Relaxed structures: Ta2SnO6

In Ta2SnO6, one Ta atom in 8 was replaced by V, Nb or Bi. All runs used one cell of 36 atoms, in which the atoms and the lattice relaxed.

Ta2SnO6 (C2/c), relaxed in r2SCAN+SOC:
{"group": "C2/c", "cell": {"a": 17.26, "b": 4.868, "c": 5.553, "beta": 91.37}, "sites": [["O", "8f", 0.073, 0.4201, 0.5945], ["O", "8f", 0.1443, 0.0407, 0.9281], ["O", "8f", 0.2188, 0.4379, 0.3515], ["Sn", "4e", 0, 0.2711, 0.25], ["Ta", "8f", 0.1699, 0.2566, 0.6635]]}

V substituting for Ta in Ta2SnO6 (C2/c), 1 in 8, relaxed in HSE06:
36
Lattice="-0.1462 4.8494 5.5615 -0.1629 -4.8296 5.5438 8.5783 -2.4051 -0.03" pbc="T T T"
O 1.34 0.437 1.933
O 4.732 -2.684 2.111
V 2.794 1.197 2.299
Sn 8.487 -3.469 2.742
Ta 5.508 -1.181 3.174
O 3.634 -0.212 3.245
O 7.178 -1.998 3.556
O 2.397 2.169 3.574
O 2.344 -2.579 3.652
O 5.955 -4.651 4.513
O 5.976 0.215 4.513
O 1.075 -0.405 4.661
O 4.646 -2.099 4.884
O 4.659 2.717 4.898
Ta 2.748 -1.206 5.046
Sn 8.376 -6.138 5.346
Sn 8.391 -1.273 5.458
O 3.565 -4.548 6.038
Ta 5.454 -3.578 5.959
Ta 5.498 1.258 5.98
O 3.582 0.292 6.062
O 7.118 -2.776 6.329
O 7.153 2.083 6.329
O 2.264 2.588 6.4
O 2.329 -2.276 6.485
O 5.901 -4.997 7.265
O 5.922 -0.146 7.298
O 1.025 0.397 7.403
O 4.614 -2.686 7.675
Ta 2.674 1.215 7.75
Sn 8.328 -3.534 8.19
Ta 5.383 -1.245 8.713
O 3.493 -0.286 8.817
O 7.077 -2.006 9.117
O 0.97 -0.393 10.153
Ta 2.659 -1.093 10.572

V substituting for Ta in Ta2SnO6 (C2/c), 1 in 8, relaxed in PBEsol:
36
Lattice="-0.1481 4.8386 5.536 -0.1539 -4.8237 5.5227 8.5503 -2.4105 -0.0241" pbc="T T T"
O 7.299 -2.759 0.799
O 1.303 0.424 1.879
O 4.715 -2.695 2.112
Sn 8.465 -3.499 2.721
Ta 5.495 -1.193 3.166
O 3.618 -0.226 3.232
O 2.315 -2.579 3.641
O 7.163 -2.011 3.565
O 2.367 2.178 3.572
O 5.956 -4.649 4.486
O 5.98 0.214 4.488
O 1.065 -0.39 4.624
O 4.628 -2.097 4.874
O 4.643 2.71 4.888
Ta 2.737 -1.189 5.008
Sn -0.148 -3.695 5.408
Sn 8.359 -1.253 5.445
Ta 5.439 -3.574 5.939
O 3.56 -4.542 6.02
O 3.583 0.293 6.027
Ta 5.491 1.256 5.962
O 7.1 -2.77 6.332
O 2.233 2.571 6.377
O 2.305 -2.28 6.457
O 5.908 -5.003 7.23
O 5.927 -0.162 7.26
O 1.015 0.371 7.353
O 4.579 -2.706 7.657
Ta 2.665 1.188 7.72
V 2.634 -3.624 7.792
Sn 8.306 -3.571 8.179
Ta 5.388 -1.263 8.687
O 3.492 -0.298 8.774
O 7.07 -2.026 9.102
O 0.961 -0.39 10.096
Ta 2.648 -1.11 10.522

V substituting for Ta in Ta2SnO6 (C2/c), 1 in 8, relaxed in r2SCAN:
36
Lattice="-0.1408 4.8523 5.5473 -0.1514 -4.8359 5.5327 8.5697 -2.4128 -0.0163" pbc="T T T"
O 1.31 0.431 1.902
O 4.736 -2.706 2.125
V 2.797 1.195 2.298
Sn -0.073 -1.066 2.754
Ta 5.516 -1.194 3.167
O 3.627 -0.23 3.233
O 7.187 -2.007 3.564
O 2.386 2.165 3.599
O 2.342 -2.6 3.671
O 5.957 -4.643 4.484
O 5.98 0.229 4.483
O 1.076 -0.4 4.644
O 4.651 -2.092 4.891
O 4.664 2.726 4.905
Ta 2.75 -1.201 5.041
Sn 8.402 -6.143 5.381
Sn 8.391 -1.276 5.464
Ta 5.459 -3.583 5.947
O 3.566 -4.543 6.024
O 3.586 0.302 6.041
Ta 5.506 1.257 5.966
O 7.125 -2.782 6.335
O 7.166 2.08 6.336
O 2.264 2.601 6.415
O 2.325 -2.267 6.493
O 5.909 -5.027 7.23
O 5.928 -0.174 7.26
O 1.027 0.388 7.38
O 4.611 -2.712 7.678
Ta 2.681 1.202 7.748
Sn 8.337 -3.55 8.201
Ta 5.402 -1.257 8.698
O 3.5 -0.302 8.793
O 7.093 -2.016 9.116
O 0.974 -0.394 10.127
Ta 2.665 -1.105 10.558

Nb substituting for Ta in Ta2SnO6 (C2/c), 1 in 8, relaxed in HSE06:
36
Lattice="-0.1451 4.8646 5.5636 -0.1493 -4.8599 5.5593 8.6391 -2.4274 -0.0137" pbc="T T T"
O 1.217 0.384 1.87
O 4.783 -2.718 2.133
Sn 8.533 -3.537 2.698
Ta 5.592 -1.239 3.194
O 3.693 -0.287 3.293
O 7.257 -2.043 3.568
O 2.378 -2.614 3.678
O 2.384 2.246 3.682
O 6.016 -4.678 4.528
O 6.015 0.184 4.525
O 1.139 -0.381 4.636
O 4.712 -2.135 4.92
O 4.705 2.723 4.916
Ta 2.791 -1.19 5.005
Sn 8.457 -6.182 5.448
Sn 8.476 -1.319 5.474
Ta 5.524 -3.611 5.981
Ta 5.526 1.247 5.976
O 3.62 -4.571 6.058
O 3.613 0.294 6.064
O 7.19 -2.811 6.349
O 7.186 2.054 6.35
O 2.309 -2.25 6.463
O 2.308 2.615 6.454
O 5.944 -5.041 7.304
O 5.949 -0.17 7.309
O 1.061 0.387 7.419
O 4.65 -2.709 7.698
Nb 2.688 -3.666 7.808
Ta 2.717 1.193 7.781
Sn 8.397 -3.534 8.248
Ta 5.448 -1.241 8.754
O 3.539 -0.29 8.847
O 7.12 -2.032 9.136
O 0.992 -0.379 10.199
Ta 2.653 -1.156 10.581

Nb substituting for Ta in Ta2SnO6 (C2/c), 1 in 8, relaxed in PBEsol:
36
Lattice="-0.1385 4.86 5.5483 -0.1402 -4.8553 5.5442 8.61 -2.4273 -0.0022" pbc="T T T"
O 1.199 0.378 1.836
O 4.764 -2.723 2.143
Sn 8.511 -3.565 2.708
Ta 5.585 -1.246 3.196
O 3.688 -0.295 3.277
O 7.249 -2.048 3.587
O 2.361 -2.611 3.676
O 2.363 2.247 3.681
O 6.015 -4.673 4.516
O 6.018 0.186 4.513
O 1.125 -0.379 4.605
O 4.694 -2.131 4.916
O 4.691 2.724 4.917
Ta 2.785 -1.18 4.993
Sn 8.446 -6.148 5.46
Sn 8.455 -1.29 5.475
O 3.619 -4.559 6.041
Ta 5.517 -3.602 5.974
O 3.613 0.297 6.048
Ta 5.52 1.251 5.97
O 7.185 -2.808 6.358
O 7.183 2.053 6.359
O 2.291 2.612 6.448
O 2.292 -2.249 6.451
O 5.951 -5.036 7.287
O 5.952 -0.172 7.292
O 1.055 0.383 7.379
O 4.639 -2.716 7.689
Nb 2.692 -3.67 7.786
Ta 2.714 1.183 7.763
Sn 8.383 -3.561 8.245
Ta 5.447 -1.248 8.742
O 3.542 -0.293 8.821
O 7.117 -2.04 9.134
O 0.988 -0.374 10.153
Ta 2.654 -1.152 10.553

Bi substituting for Ta in Ta2SnO6 (C2/c), 1 in 8, relaxed in HSE06:
36
Lattice="-0.1397 4.8882 5.592 -0.1438 -4.8856 5.5896 8.6705 -2.4399 -0.0041" pbc="T T T"
O 1.101 0.363 1.82
O 4.813 -2.735 2.154
Sn -0.061 -1.129 2.79
Ta 5.655 -1.256 3.217
O 3.732 -0.354 3.353
O 7.301 -2.055 3.586
O 2.407 -2.635 3.719
O 2.263 2.263 3.772
O 6.033 -4.699 4.546
O 1.166 -0.382 4.625
O 6.043 0.169 4.56
O 4.716 2.715 4.913
O 4.741 -2.155 4.953
Ta 2.821 -1.182 5.042
Sn -0.107 1.121 5.544
Sn -0.131 -3.785 5.599
Ta 5.601 -3.618 6.004
Ta 5.556 1.238 6.012
O 3.639 -4.591 6.051
O 3.618 0.299 6.105
O 7.242 -2.826 6.349
O 7.191 2.053 6.366
O 2.228 -2.189 6.49
O 2.352 2.663 6.53
O 5.944 -0.183 7.346
O 5.945 -5.051 7.352
O 1.082 0.431 7.455
O 4.68 -2.715 7.709
Bi 2.782 -3.707 7.792
Ta 2.755 1.215 7.847
Sn -0.172 -1.08 8.376
Ta 5.495 -1.224 8.832
O 3.541 -0.298 8.894
O 7.127 -2.048 9.146
O 0.991 -0.383 10.251
Ta 2.648 -1.237 10.593

Bi substituting for Ta in Ta2SnO6 (C2/c), 1 in 8, relaxed in PBEsol:
36
Lattice="-0.1355 4.8889 5.5789 -0.1382 -4.8827 5.5735 8.6399 -2.4405 0.002" pbc="T T T"
O 1.057 0.367 1.79
O 4.801 -2.745 2.162
Sn 8.564 -3.597 2.756
Ta 5.643 -1.267 3.21
O 3.742 -0.381 3.357
O 7.293 -2.069 3.611
O 2.391 -2.652 3.736
O 2.196 2.262 3.801
O 6.036 -4.698 4.535
O 6.056 0.164 4.549
O 1.17 -0.37 4.581
O 4.694 2.709 4.906
O 4.731 -2.147 4.956
Ta 2.809 -1.182 5.034
Sn 8.492 -6.2 5.544
Sn -0.099 1.152 5.497
O 3.652 -4.583 6.014
Ta 5.596 -3.606 5.992
Ta 5.538 1.238 5.995
O 3.618 0.305 6.092
O 7.248 -2.819 6.36
O 7.177 2.061 6.382
O 2.173 -2.165 6.494
O 2.342 2.683 6.542
O 5.955 -5.049 7.332
O 5.953 -0.183 7.327
O 1.078 0.434 7.415
O 4.69 -2.71 7.694
Bi 2.759 -3.708 7.787
Ta 2.748 1.214 7.829
Sn -0.167 -1.103 8.324
Ta 5.483 -1.227 8.813
O 3.542 -0.31 8.867
O 7.128 -2.048 9.162
O 0.987 -0.366 10.21
Ta 2.643 -1.216 10.572

Bi substituting for Ta in Ta2SnO6 (C2/c), 1 in 8, relaxed in r2SCAN:
36
Lattice="-0.1296 4.896 5.5834 -0.1341 -4.8932 5.5808 8.6631 -2.4433 0.011" pbc="T T T"
O 1.08 0.367 1.809
O 4.819 -2.754 2.171
Sn -0.066 -1.138 2.773
Ta 5.659 -1.264 3.21
O 3.739 -0.381 3.352
O 7.311 -2.063 3.605
O 2.41 -2.663 3.752
O 2.249 2.247 3.816
O 6.04 -4.691 4.526
O 6.054 0.182 4.539
O 1.169 -0.381 4.609
O 4.723 2.727 4.922
O 4.752 -2.147 4.967
Ta 2.822 -1.181 5.048
Sn -0.098 1.13 5.521
Sn -0.132 -3.786 5.572
O 3.651 -4.586 6.029
Ta 5.613 -3.617 5.995
Ta 5.562 1.242 5.999
O 3.624 0.313 6.094
O 7.263 -2.83 6.36
O 7.203 2.058 6.377
O 2.224 -2.163 6.517
O 2.363 2.692 6.559
O 5.96 -5.075 7.327
O 5.959 -0.197 7.321
O 1.087 0.435 7.439
O 4.707 -2.727 7.714
Bi 2.783 -3.715 7.797
Ta 2.762 1.215 7.849
Sn -0.161 -1.086 8.349
Ta 5.509 -1.226 8.818
O 3.551 -0.314 8.877
O 7.15 -2.048 9.157
O 1 -0.38 10.232
Ta 2.66 -1.232 10.594

Bi substituting for Ta in Ta2SnO6 (C2/c), 1 in 8, relaxed in r2SCAN+SOC:
36
Lattice="-0.1286 4.8944 5.5809 -0.1334 -4.8918 5.5784 8.6612 -2.4423 0.0124" pbc="T T T"
O 1.08 0.366 1.809
O 4.818 -2.753 2.17
Sn -0.065 -1.138 2.774
Ta 5.659 -1.263 3.209
O 3.738 -0.382 3.35
O 7.31 -2.062 3.603
O 2.411 -2.663 3.752
O 2.25 2.244 3.817
O 6.038 -4.688 4.524
O 6.052 0.183 4.536
O 1.169 -0.382 4.608
O 4.723 2.728 4.92
O 4.752 -2.145 4.965
Ta 2.823 -1.181 5.047
Sn -0.097 1.128 5.521
Sn -0.132 -3.786 5.57
O 3.651 -4.584 6.026
Ta 5.612 -3.615 5.993
Ta 5.562 1.242 5.997
O 3.625 0.313 6.091
O 7.261 -2.829 6.358
O 7.202 2.058 6.374
O 2.226 -2.161 6.516
O 2.364 2.692 6.558
O 5.958 -5.074 7.323
O 5.958 -0.198 7.317
O 1.088 0.435 7.436
O 4.709 -2.726 7.711
Bi 2.782 -3.714 7.796
Ta 2.764 1.214 7.847
Sn -0.159 -1.085 8.346
Ta 5.508 -1.226 8.815
O 3.552 -0.315 8.873
O 7.15 -2.047 9.153
O 1.002 -0.38 10.228
Ta 2.662 -1.231 10.591
